Relaxed structures: B6NP4As

Hydrostatic pressure was applied to B6NP4As. The atoms and the lattice relaxed at each pressure.

B6NP4As (P3m1), unstable to distortion according to a learned potential, relaxed in PBEsol (VASP):
{"group": "P3m1", "cell": {"a": 3.131, "c": 15.534}, "sites": [["As", "1a", 0, 0, 0.6201], ["B", "1a", 0, 0, 0.1822], ["B", "1a", 0, 0, 0.4865], ["B", "1a", 0, 0, 0.8389], ["B", "1c", "2/3", "1/3", 0.0088], ["B", "1c", "2/3", "1/3", 0.3176], ["B", "1c", "2/3", "1/3", 0.6703], ["N", "1a", 0, 0, 0.2852], ["P", "1a", 0, 0, 0.9656], ["P", "1c", "2/3", "1/3", 0.1352], ["P", "1c", "2/3", "1/3", 0.4441], ["P", "1c", "2/3", "1/3", 0.7955]]}

B6NP4As (P3m1), at 2.5 GPa, relaxed in HSE06 (VASP):
{"group": "P3m1", "cell": {"a": 3.114, "c": 15.45}, "sites": [["As", "1a", 0, 0, 0.6202], ["B", "1a", 0, 0, 0.1822], ["B", "1a", 0, 0, 0.4867], ["B", "1a", 0, 0, 0.8387], ["B", "1c", "2/3", "1/3", 0.0087], ["B", "1c", "2/3", "1/3", 0.3177], ["B", "1c", "2/3", "1/3", 0.67], ["N", "1a", 0, 0, 0.2853], ["P", "1a", 0, 0, 0.9655], ["P", "1c", "2/3", "1/3", 0.1352], ["P", "1c", "2/3", "1/3", 0.4443], ["P", "1c", "2/3", "1/3", 0.7954]]}

B6NP4As (P3m1), at 2.5 GPa, relaxed in PBEsol (VASP):
{"group": "P3m1", "cell": {"a": 3.116, "c": 15.469}, "sites": [["As", "1a", 0, 0, 0.62], ["B", "1a", 0, 0, 0.1822], ["B", "1a", 0, 0, 0.4865], ["B", "1a", 0, 0, 0.8389], ["B", "1c", "2/3", "1/3", 0.0088], ["B", "1c", "2/3", "1/3", 0.3175], ["B", "1c", "2/3", "1/3", 0.6704], ["N", "1a", 0, 0, 0.2854], ["P", "1a", 0, 0, 0.9655], ["P", "1c", "2/3", "1/3", 0.1352], ["P", "1c", "2/3", "1/3", 0.4441], ["P", "1c", "2/3", "1/3", 0.7955]]}

B6NP4As (P3m1), at 2.5 GPa, relaxed in r2SCAN (VASP):
{"group": "P3m1", "cell": {"a": 3.126, "c": 15.499}, "sites": [["As", "1a", 0, 0, 0.6203], ["B", "1a", 0, 0, 0.1818], ["B", "1a", 0, 0, 0.4867], ["B", "1a", 0, 0, 0.8386], ["B", "1c", "2/3", "1/3", 0.0086], ["B", "1c", "2/3", "1/3", 0.3183], ["B", "1c", "2/3", "1/3", 0.6701], ["N", "1a", 0, 0, 0.2852], ["P", "1a", 0, 0, 0.9654], ["P", "1c", "2/3", "1/3", 0.1351], ["P", "1c", "2/3", "1/3", 0.4445], ["P", "1c", "2/3", "1/3", 0.7954]]}

B6NP4As (P3m1), at 5 GPa, relaxed in HSE06 (VASP):
{"group": "P3m1", "cell": {"a": 3.1, "c": 15.391}, "sites": [["As", "1a", 0, 0, 0.6201], ["B", "1a", 0, 0, 0.1822], ["B", "1a", 0, 0, 0.4867], ["B", "1a", 0, 0, 0.8388], ["B", "1c", "2/3", "1/3", 0.0087], ["B", "1c", "2/3", "1/3", 0.3176], ["B", "1c", "2/3", "1/3", 0.6701], ["N", "1a", 0, 0, 0.2855], ["P", "1a", 0, 0, 0.9654], ["P", "1c", "2/3", "1/3", 0.1351], ["P", "1c", "2/3", "1/3", 0.4443], ["P", "1c", "2/3", "1/3", 0.7954]]}

B6NP4As (P3m1), at 5 GPa, relaxed in PBEsol (VASP):
{"group": "P3m1", "cell": {"a": 3.102, "c": 15.408}, "sites": [["As", "1a", 0, 0, 0.6199], ["B", "1a", 0, 0, 0.1822], ["B", "1a", 0, 0, 0.4866], ["B", "1a", 0, 0, 0.839], ["B", "1c", "2/3", "1/3", 0.0088], ["B", "1c", "2/3", "1/3", 0.3175], ["B", "1c", "2/3", "1/3", 0.6704], ["N", "1a", 0, 0, 0.2855], ["P", "1a", 0, 0, 0.9654], ["P", "1c", "2/3", "1/3", 0.1351], ["P", "1c", "2/3", "1/3", 0.4441], ["P", "1c", "2/3", "1/3", 0.7955]]}

B6NP4As (P3m1), at 5 GPa, relaxed in r2SCAN (VASP):
{"group": "P3m1", "cell": {"a": 3.111, "c": 15.437}, "sites": [["As", "1a", 0, 0, 0.6202], ["B", "1a", 0, 0, 0.1818], ["B", "1a", 0, 0, 0.4868], ["B", "1a", 0, 0, 0.8387], ["B", "1c", "2/3", "1/3", 0.0086], ["B", "1c", "2/3", "1/3", 0.3182], ["B", "1c", "2/3", "1/3", 0.6702], ["N", "1a", 0, 0, 0.2854], ["P", "1a", 0, 0, 0.9653], ["P", "1c", "2/3", "1/3", 0.135], ["P", "1c", "2/3", "1/3", 0.4445], ["P", "1c", "2/3", "1/3", 0.7954]]}

B6NP4As (P3m1), at 10 GPa, relaxed in HSE06 (VASP):
{"group": "P3m1", "cell": {"a": 3.074, "c": 15.282}, "sites": [["As", "1a", 0, 0, 0.6199], ["B", "1a", 0, 0, 0.1822], ["B", "1a", 0, 0, 0.4868], ["B", "1a", 0, 0, 0.8389], ["B", "1c", "2/3", "1/3", 0.0087], ["B", "1c", "2/3", "1/3", 0.3175], ["B", "1c", "2/3", "1/3", 0.6702], ["N", "1a", 0, 0, 0.2857], ["P", "1a", 0, 0, 0.9653], ["P", "1c", "2/3", "1/3", 0.135], ["P", "1c", "2/3", "1/3", 0.4443], ["P", "1c", "2/3", "1/3", 0.7954]]}

B6NP4As (P3m1), at 10 GPa, relaxed in PBEsol (VASP):
{"group": "P3m1", "cell": {"a": 3.075, "c": 15.296}, "sites": [["As", "1a", 0, 0, 0.6197], ["B", "1a", 0, 0, 0.1823], ["B", "1a", 0, 0, 0.4867], ["B", "1a", 0, 0, 0.8391], ["B", "1c", "2/3", "1/3", 0.0089], ["B", "1c", "2/3", "1/3", 0.3173], ["B", "1c", "2/3", "1/3", 0.6706], ["N", "1a", 0, 0, 0.2858], ["P", "1a", 0, 0, 0.9654], ["P", "1c", "2/3", "1/3", 0.1349], ["P", "1c", "2/3", "1/3", 0.444], ["P", "1c", "2/3", "1/3", 0.7955]]}

B6NP4As (P3m1), at 10 GPa, relaxed in r2SCAN (VASP):
{"group": "P3m1", "cell": {"a": 3.085, "c": 15.324}, "sites": [["As", "1a", 0, 0, 0.6201], ["B", "1a", 0, 0, 0.1818], ["B", "1a", 0, 0, 0.4869], ["B", "1a", 0, 0, 0.8388], ["B", "1c", "2/3", "1/3", 0.0086], ["B", "1c", "2/3", "1/3", 0.3181], ["B", "1c", "2/3", "1/3", 0.6703], ["N", "1a", 0, 0, 0.2856], ["P", "1a", 0, 0, 0.9653], ["P", "1c", "2/3", "1/3", 0.1348], ["P", "1c", "2/3", "1/3", 0.4445], ["P", "1c", "2/3", "1/3", 0.7954]]}
